Crystal record: Hf2Ta3N5 (R-3m)

Hf2Ta3N5 was derived from Hf2Zr3N5 (R-3m; itself made from ZrN by substitution) by replacing Zr by Ta.

Method
The geometry is from PBEsol (VASP, 520 eV cutoff) under symmetry constraints. Values from the machine-learned potential PET-OMat-S follow a separate relaxation.

Computing times, on virtual CPUs of a shared server
Method | k-points | One run
PBEsol (VASP) | 10×10×10 | 2.9 min on 6 CPUs
PET-OMat-S | n/a | under 1 s on 1 CPU
One run is the wall time to compute the 10-atom cell from scratch, at fixed geometry with those k-points, plus any analysis of its bands, orbitals and charges, which differs between methods.

A machine-learned potential finds that this structure, once disturbed, distorts and gains at least 29 meV per atom. The density of states is a broadened average over interpolated bands, and can be 20% or more from the value at the Fermi level itself.

Structure
The crystal is trigonal (R-3m). Its primitive cell in JSON:
{"lattice_angstrom": [[0.0, 3.131, 0.0], [-2.7115, 1.5655, 0.0], [0.9038, -1.5655, 12.711]], "species": ["N", "N", "N", "N", "N", "Ta", "Ta", "Ta", "Hf", "Hf"], "fractional": [[0.601, 0.601, 0.8029], [0.2, 0.2, 0.6], [0.8, 0.8, 0.4], [0.399, 0.399, 0.1971], [0.0, 0.0, 0.0], [0.5, 0.5, 0.5], [0.6995, 0.6995, 0.0985], [0.3005, 0.3005, 0.9015], [0.9004, 0.9004, 0.7012], [0.0996, 0.0996, 0.2988]]}

Properties
Formation energy (eV/atom): PBEsol gives −1.449, PET-OMat-S gives −1.273
Volume per atom (Å³): PBEsol gives 10.79, PET-OMat-S gives 11.11
Bulk modulus (GPa): PET-OMat-S gives 287
Density of states at E_F (states/eV per atom): PBEsol gives 0.36

It has no band gap in PBEsol, and the states at the Fermi level are mainly Ta d and Hf d. With 14×14×14 k-points in place of 10×10×10, PBEsol gives a density of states at E_F of 0.40 states/eV per atom.

Stability
At 0 K, PET-OMat-S finds it unstable, with imaginary vibration in a supercell of 40 atoms (down to 178i cm⁻¹).